Trigonal Li2SiWO6 from first principles

This crystal was modelled from Li2SiTeO6 (R3) by replacing Te by W.

Structure relaxed by HSE06 in our DFT code. Relaxed separately: r2SCAN (our DFT code), the hybrid PBE0+SOC (our DFT code) and the machine-learned potential PET-OMat-S.

Computing times, on virtual CPUs of a shared AMD EPYC server
Method | k-points | One run
HSE06 (our DFT code) | 6×6×6 | 75 s on 2 CPUs
r2SCAN (our DFT code) | 6×6×6 | 37 s on 1 CPU
MS2 (GPAW) | 6×6×6 | not given
PBE0+SOC (our DFT code) | 4×4×4 | 4 min on 2 CPUs
PET-OMat-S | n/a | under 1 s on 1 CPU
One run is the wall time to compute the 10-atom cell from scratch, at fixed geometry with those k-points, plus any analysis of its bands, orbitals and charges, which differs between methods. Semilocal runs correct the energies, forces and stresses of PBE0+SOC (our DFT code) for a coarse k-mesh, and a single run's time leaves them out.

PBE0 is a global hybrid on PBE. PBE0 typically makes a semiconductor's gap 0.5 eV too wide.

data_Li2SiWO6
_symmetry_space_group_name_H-M 'R3'
_symmetry_Int_Tables_number 146
_cell_length_a 4.887
_cell_length_b 4.887
_cell_length_c 14.085
_cell_angle_alpha 90
_cell_angle_beta 90
_cell_angle_gamma 120
loop_
_atom_site_label
_atom_site_fract_x
_atom_site_fract_y
_atom_site_fract_z
Li1 0 0 0.9901
Li2 0 0 0.266
O1 0.0053 0.3863 0.2065
O2 0.0287 0.6453 0.0611
Si1 0 0 0.4785
W1 0 0 0.7858

Li has 6 O at 2.05 to 2.31 Å; Si has 6 O at 1.73 to 1.86 Å; W has 6 O at 1.85 to 1.97 Å.

Property | Method and value
Band gap (eV) | HSE06 gives 4.64, r2SCAN gives 3.50, PBE0+SOC gives 5.32
Formation energy (eV/atom) | HSE06 gives −2.332, r2SCAN gives −2.479
Volume per atom (Å³) | HSE06 gives 9.71, r2SCAN gives 9.67, PBE0+SOC gives 9.70, PET-OMat-S gives 10.18
Bulk modulus (GPa) | HSE06 gives 106, r2SCAN gives 110, PBE0+SOC gives 107, PET-OMat-S gives 92
Harmonic-mean electron mass (m_e) | HSE06 gives 1.330, r2SCAN gives 1.450
Shear modulus (GPa) | HSE06 gives 48, r2SCAN gives 53, PBE0+SOC gives 49, PET-OMat-S gives 40

mBEEF in the program VASP has no result, as its relaxation didn't settle in 14 steps.

At 0 K, PBEsol in our DFT code finds no imaginary vibration at the zone centre.